Relaxed structures: HfZr2TiSe8

In HfZr2TiSe8, one Zr atom in 8 (site 1 of 2) was replaced by Sc or In. All runs used one cell of 48 atoms, in which the atoms and the lattice relaxed.

HfZr2TiSe8 (P3m1), relaxed in r2SCAN+D3(BJ):
{"group": "P3m1", "cell": {"a": 3.724, "c": 24.533}, "sites": [["Hf", "1a", 0, 0, 0.9966], ["Se", "1b", "1/3", "2/3", 0.1852], ["Se", "1b", "1/3", "2/3", 0.4385], ["Se", "1b", "1/3", "2/3", 0.691], ["Se", "1b", "1/3", "2/3", 0.9326], ["Se", "1c", "2/3", "1/3", 0.0605], ["Se", "1c", "2/3", "1/3", 0.3151], ["Se", "1c", "2/3", "1/3", 0.5684], ["Se", "1c", "2/3", "1/3", 0.8086], ["Ti", "1a", 0, 0, 0.7498], ["Zr", "1a", 0, 0, 0.2502], ["Zr", "1a", 0, 0, 0.5035]]}

HfZr2TiSe8 (P3m1), relaxed in rVV10:
{"group": "P3m1", "cell": {"a": 3.763, "c": 24.534}, "sites": [["Hf", "1a", 0, 0, 0.9966], ["Se", "1b", "1/3", "2/3", 0.1838], ["Se", "1b", "1/3", "2/3", 0.4372], ["Se", "1b", "1/3", "2/3", 0.6899], ["Se", "1b", "1/3", "2/3", 0.9314], ["Se", "1c", "2/3", "1/3", 0.0619], ["Se", "1c", "2/3", "1/3", 0.3162], ["Se", "1c", "2/3", "1/3", 0.5696], ["Se", "1c", "2/3", "1/3", 0.81], ["Ti", "1a", 0, 0, 0.7499], ["Zr", "1a", 0, 0, 0.25], ["Zr", "1a", 0, 0, 0.5034]]}

HfZr2TiSe8 (P3m1), relaxed in r2SCAN+rVV10:
{"group": "P3m1", "cell": {"a": 3.727, "c": 24.598}, "sites": [["Hf", "1a", 0, 0, 0.9968], ["Se", "1b", "1/3", "2/3", 0.1851], ["Se", "1b", "1/3", "2/3", 0.4384], ["Se", "1b", "1/3", "2/3", 0.6912], ["Se", "1b", "1/3", "2/3", 0.933], ["Se", "1c", "2/3", "1/3", 0.0606], ["Se", "1c", "2/3", "1/3", 0.3149], ["Se", "1c", "2/3", "1/3", 0.5682], ["Se", "1c", "2/3", "1/3", 0.8087], ["Ti", "1a", 0, 0, 0.75], ["Zr", "1a", 0, 0, 0.25], ["Zr", "1a", 0, 0, 0.5033]]}

HfZr2TiSe8 (P3m1), relaxed in HSE06+D3(BJ):
{"group": "P3m1", "cell": {"a": 3.666, "c": 23.732}, "sites": [["Hf", "1a", 0, 0, 0.997], ["Se", "1b", "1/3", "2/3", 0.1829], ["Se", "1b", "1/3", "2/3", 0.4356], ["Se", "1b", "1/3", "2/3", 0.6888], ["Se", "1b", "1/3", "2/3", 0.9301], ["Se", "1c", "2/3", "1/3", 0.0638], ["Se", "1c", "2/3", "1/3", 0.3178], ["Se", "1c", "2/3", "1/3", 0.5705], ["Se", "1c", "2/3", "1/3", 0.8105], ["Ti", "1a", 0, 0, 0.7497], ["Zr", "1a", 0, 0, 0.2503], ["Zr", "1a", 0, 0, 0.5031]]}

Sc substituting for Zr (site 1 of 2) in HfZr2TiSe8 (P3m1), 1 in 8, relaxed in r2SCAN+D3(BJ):
{"group": "P3m1", "cell": {"a": 7.445, "c": 24.281}, "sites": [["Hf", "1a", 0, 0, 0.0039], ["Hf", "3d", 0, 0.5, 0.0039], ["Sc", "1a", 0, 0, 0.4957], ["Se", "1b", "1/3", "2/3", 0.1919], ["Se", "1b", "1/3", "2/3", 0.4297], ["Se", "1b", "1/3", "2/3", 0.6835], ["Se", "1b", "1/3", "2/3", 0.9394], ["Se", "1c", "2/3", "1/3", 0.0686], ["Se", "1c", "2/3", "1/3", 0.3105], ["Se", "1c", "2/3", "1/3", 0.5618], ["Se", "1c", "2/3", "1/3", 0.8148], ["Se", "3d", 0.1666, 0.3331, 0.3104], ["Se", "3d", 0.1667, 0.3333, 0.0686], ["Se", "3d", 0.1667, 0.3333, 0.8148], ["Se", "3d", 0.167, 0.334, 0.5609], ["Se", "3d", 0.3332, 0.1666, 0.6835], ["Se", "3d", 0.3333, 0.1667, 0.9394], ["Se", "3d", 0.3334, 0.1667, 0.1918], ["Se", "3d", 0.3343, 0.1672, 0.4305], ["Ti", "1a", 0, 0, 0.2513], ["Ti", "3d", 0.5, 0.0001, 0.2514], ["Zr", "1a", 0, 0, 0.749], ["Zr", "3d", 0.0001, 0.5, 0.7489], ["Zr", "3d", 0.0001, 0.5, 0.4959]]}

Sc substituting for Zr (site 1 of 2) in HfZr2TiSe8 (P3m1), 1 in 8, relaxed in rVV10:
{"group": "P3m1", "cell": {"a": 7.527, "c": 24.378}, "sites": [["Hf", "1a", 0, 0, 0.0037], ["Hf", "3d", 0, 0.5, 0.0037], ["Sc", "1a", 0, 0, 0.496], ["Se", "1b", "1/3", "2/3", 0.1906], ["Se", "1b", "1/3", "2/3", 0.429], ["Se", "1b", "1/3", "2/3", 0.6828], ["Se", "1b", "1/3", "2/3", 0.9381], ["Se", "1c", "2/3", "1/3", 0.0694], ["Se", "1c", "2/3", "1/3", 0.3112], ["Se", "1c", "2/3", "1/3", 0.563], ["Se", "1c", "2/3", "1/3", 0.816], ["Se", "3d", 0.1665, 0.3331, 0.3111], ["Se", "3d", 0.1667, 0.3333, 0.0694], ["Se", "3d", 0.1667, 0.3334, 0.816], ["Se", "3d", 0.1668, 0.3337, 0.562], ["Se", "3d", 0.3332, 0.1666, 0.6828], ["Se", "3d", 0.3333, 0.1667, 0.9381], ["Se", "3d", 0.3334, 0.1667, 0.1906], ["Se", "3d", 0.334, 0.167, 0.43], ["Ti", "1a", 0, 0, 0.2509], ["Ti", "3d", 0.5, 0, 0.2511], ["Zr", "1a", 0, 0, 0.7493], ["Zr", "3d", 0.0001, 0.5, 0.7492], ["Zr", "3d", 0.0001, 0.5, 0.4962]]}

Sc substituting for Zr (site 1 of 2) in HfZr2TiSe8 (P3m1), 1 in 8, relaxed in r2SCAN+rVV10:
{"group": "P3m1", "cell": {"a": 7.452, "c": 24.34}, "sites": [["Hf", "1a", 0, 0, 0.0038], ["Hf", "3d", 0, 0.5, 0.0038], ["Sc", "1a", 0, 0, 0.4958], ["Se", "1b", "1/3", "2/3", 0.1918], ["Se", "1b", "1/3", "2/3", 0.4298], ["Se", "1b", "1/3", "2/3", 0.6837], ["Se", "1b", "1/3", "2/3", 0.9394], ["Se", "1c", "2/3", "1/3", 0.0683], ["Se", "1c", "2/3", "1/3", 0.3103], ["Se", "1c", "2/3", "1/3", 0.5618], ["Se", "1c", "2/3", "1/3", 0.8148], ["Se", "3d", 0.1666, 0.3332, 0.3103], ["Se", "3d", 0.1667, 0.3333, 0.0683], ["Se", "3d", 0.1667, 0.3333, 0.8149], ["Se", "3d", 0.167, 0.3341, 0.5609], ["Se", "3d", 0.3332, 0.1666, 0.6837], ["Se", "3d", "1/3", "1/6", 0.9394], ["Se", "3d", 0.3334, 0.1667, 0.1918], ["Se", "3d", 0.3344, 0.1672, 0.4307], ["Ti", "1a", 0, 0, 0.2512], ["Ti", "3d", 0.5, 0.0001, 0.2513], ["Zr", "1a", 0, 0, 0.7491], ["Zr", "3d", 0.0001, 0.5, 0.7491], ["Zr", "3d", 0.0001, 0.5, 0.496]]}

In substituting for Zr (site 1 of 2) in HfZr2TiSe8 (P3m1), 1 in 8, relaxed in r2SCAN+D3(BJ):
{"group": "P3m1", "cell": {"a": 7.456, "c": 24.35}, "sites": [["Hf", "1a", 0, 0, 0.0039], ["Hf", "3d", 0, 0.5, 0.0039], ["In", "1a", 0, 0, 0.495], ["Se", "1b", "1/3", "2/3", 0.1912], ["Se", "1b", "1/3", "2/3", 0.4299], ["Se", "1b", "1/3", "2/3", 0.6848], ["Se", "1b", "1/3", "2/3", 0.9397], ["Se", "1c", "2/3", "1/3", 0.0683], ["Se", "1c", "2/3", "1/3", 0.3092], ["Se", "1c", "2/3", "1/3", 0.5617], ["Se", "1c", "2/3", "1/3", 0.8155], ["Se", "3d", 0.1666, 0.3332, 0.8154], ["Se", "3d", 0.1667, 0.3333, 0.3093], ["Se", "3d", "1/6", "1/3", 0.0683], ["Se", "3d", 0.17, 0.3401, 0.5619], ["Se", "3d", 0.3333, 0.1666, 0.1912], ["Se", "3d", 0.3333, 0.1667, 0.9397], ["Se", "3d", 0.3334, 0.1667, 0.6847], ["Se", "3d", 0.3419, 0.171, 0.4292], ["Ti", "1a", 0, 0, 0.2503], ["Ti", "3d", 0.0003, 0.5001, 0.2505], ["Zr", "1a", 0, 0, 0.7498], ["Zr", "3d", 0, 0.5, 0.7499], ["Zr", "3d", 0.0003, 0.5001, 0.496]]}

In substituting for Zr (site 1 of 2) in HfZr2TiSe8 (P3m1), 1 in 8, relaxed in rVV10:
{"group": "P3m1", "cell": {"a": 7.544, "c": 24.422}, "sites": [["Hf", "1a", 0, 0, 0.0037], ["Hf", "3d", 0.5, 0, 0.0037], ["In", "1a", 0, 0, 0.4946], ["Se", "1b", "1/3", "2/3", 0.1899], ["Se", "1b", "1/3", "2/3", 0.4293], ["Se", "1b", "1/3", "2/3", 0.6839], ["Se", "1b", "1/3", "2/3", 0.9384], ["Se", "1c", "2/3", "1/3", 0.0692], ["Se", "1c", "2/3", "1/3", 0.31], ["Se", "1c", "2/3", "1/3", 0.563], ["Se", "1c", "2/3", "1/3", 0.8166], ["Se", "3d", 0.1666, 0.3332, 0.8165], ["Se", "3d", 0.1667, 0.3333, 0.3102], ["Se", "3d", 0.1667, 0.3333, 0.0692], ["Se", "3d", 0.1708, 0.3417, 0.5634], ["Se", "3d", 0.3332, 0.1666, 0.1901], ["Se", "3d", 0.3333, "1/6", 0.9384], ["Se", "3d", 0.3334, 0.1667, 0.6839], ["Se", "3d", 0.345, 0.1725, 0.4282], ["Ti", "1a", 0, 0, 0.2501], ["Ti", "3d", 0.0005, 0.5002, 0.2504], ["Zr", "1a", 0, 0, 0.7499], ["Zr", "3d", 0.0005, 0.5002, 0.4965], ["Zr", "3d", 0.5, 0, 0.75]]}

In substituting for Zr (site 1 of 2) in HfZr2TiSe8 (P3m1), 1 in 8, relaxed in r2SCAN+rVV10:
{"group": "P3m1", "cell": {"a": 7.464, "c": 24.376}, "sites": [["Hf", "1a", 0, 0, 0.0038], ["Hf", "3d", 0.5, 0, 0.0038], ["In", "1a", 0, 0, 0.4949], ["Se", "1b", "1/3", "2/3", 0.1913], ["Se", "1b", "1/3", "2/3", 0.4299], ["Se", "1b", "1/3", "2/3", 0.6847], ["Se", "1b", "1/3", "2/3", 0.9397], ["Se", "1c", "2/3", "1/3", 0.0682], ["Se", "1c", "2/3", "1/3", 0.3093], ["Se", "1c", "2/3", "1/3", 0.5617], ["Se", "1c", "2/3", "1/3", 0.8154], ["Se", "3d", 0.1666, 0.3332, 0.8154], ["Se", "3d", 0.1667, 0.3333, 0.3095], ["Se", "3d", 0.1667, 0.3333, 0.0682], ["Se", "3d", 0.1699, 0.3398, 0.5619], ["Se", "3d", 0.3332, 0.1666, 0.1913], ["Se", "3d", 0.3333, "1/6", 0.9397], ["Se", "3d", 0.3334, 0.1667, 0.6846], ["Se", "3d", 0.3419, 0.171, 0.4293], ["Ti", "1a", 0, 0, 0.2505], ["Ti", "3d", 0.0002, 0.5001, 0.2507], ["Zr", "1a", 0, 0, 0.7498], ["Zr", "3d", 0, 0.5, 0.7498], ["Zr", "3d", 0.0003, 0.5002, 0.4961]]}
